Magnetic moments of Ca4Co3BC4 (C2/m)

The starting structure is that of Ca4Ni3C5 (C2/m), with Ni replaced by Co, and the C on one of its sites replaced by B.

VASP relaxed the atoms and the lattice in PBE, with PBE PAW potentials (B, C, Ca_pv, Co), a 520 eV cutoff, Gaussian smearing of 0.1 eV and 8×8×3 k-points along the computed cell's own vectors. The spins are collinear and spin–orbit coupling is left out, so no moment has an orbital part. An atom's moment is the part within a sphere round it, so the atoms' moments needn't add up to the cell's. In a test, such moments on V to Ni lay typically 0.2 to 0.4 μB from measured ordered moments. In a test, a search of spin orders like the one below ended with antiparallel spins for three in four known antiferromagnets, and with parallel ones for seven in eight ferromagnets.

Computing times, on virtual CPUs of a shared server
Method | k-points | Work | Runs | Total CPU time
PBE (VASP) | 8×8×3 | 1 cell of 12 atoms, relaxed | 7 | 27 h
A total includes any relaxation, mostly from another method's geometry, and further runs for band edges, spin states, other properties or references, whose cells and meshes can differ.

A machine-learned potential finds that the relaxed structure, once disturbed, distorts and gains about 61 meV per atom or more. The PBE formation energy is against the pure elements, each relaxed by the same method, and has no fitted corrections. In a test on known compounds, such values lay typically 0.05 eV per atom from measured enthalpies, and over 0.18 in one case of ten. It doesn't show whether the crystal is stable against other compounds.

The crystal is monoclinic, C2/m (No. 12), with a = 11.256 Å, b = 3.734 Å, c = 9.954 Å, β = 112.3°. These and the sites are of the conventional cell, and the computed one has 12 atoms.

Element | Site | Position | Spin moment in PBE (μB)
B | 2b | 0, 1/2, 0 | −0.05
C | 4i | 0.3974, 0, 0.3143 | 0.00
C | 4i | 0.3268, 0, 0.3917 | 0.00
Ca | 4i | 0.1029, 0, 0.3997 | −0.02
Ca | 4i | 0.7466, 0, 0.1637 | −0.04
Co | 4i | 0.4598, 0, 0.1678 | 0.57
Co | 2a | 0, 0, 0 | 1.08

Net spin moment of the 12-atom cell: PBE gives 2.01 μB
Formation energy: PBE gives −0.039 eV/atom
Volume: PBE gives 16.13 Å³ per atom

In PBE the state given has parallel spins, and no gap or one of under 0.1 eV. Its spins started with sizes of 2.5 μB on Co. The crystal was first relaxed from a start with parallel spins, and two other patterns of signs were then tried at that geometry. The first state is the one given. The nearest other had antiparallel spins that cancel, and lay within 1 meV per atom of Co of it, above or below. So small a difference leaves the true order open. The relaxation kept the symmetry of the atoms and their starting spins. Any distortions of under 0.02 Å were then averaged out.